Sn2Si3Ge5 (P3m1)

Sn2Si3Ge5 was derived from Sn2Si3C5 (P3m1; itself made from SiC by substitution) by replacing C by Ge.

How was it computed?
PBE: plane-wave DFT (GPAW), gave the structure
SevenNet-0: machine-learned potential, relaxed for itself

Computing times, on virtual CPUs of a shared server
Method | k-points | One run
PBE (GPAW) | 11×11×2 | 3.7 min on 2 CPUs
SevenNet-0 | n/a | under 1 s on 1 CPU
One run is the wall time to compute the 10-atom cell from scratch, at fixed geometry with those k-points, plus any analysis of its bands, orbitals and charges, which differs between methods.

Where are the atoms?
The crystal is trigonal (P3m1). Its primitive cell in extended XYZ format, in Å:
10
Lattice="4.1218 0 0 -2.0609 3.5696 0 0 0 17.0113" pbc="T T T"
Ge 0 0 15.856
Ge 2.061 1.19 6.248
Ge 0 2.38 2.535
Ge 0 0 9.437
Ge 0 2.38 12.656
Si 0 0 7
Si 0 0 13.421
Si 0 2.38 10.199
Sn 0 2.38 16.895
Sn 2.061 1.19 3.567

Si has 4 Ge at 2.44 to 2.50 Å; Sn has 4 Ge at 2.59 to 2.68 Å.

What is known of its stability?
At 0 K, SevenNet-0 finds no imaginary vibration in a supercell of 40 atoms. In PBE it is unstable against its elements.

What does the calculation predict?
Property | PBE | SevenNet-0
Formation energy (eV/atom) | 0.092 | 0.049
Volume per atom (Å³) | 25.03 | 24.76
Bulk modulus (GPa) | n/a | 56

It has no band gap in PBE.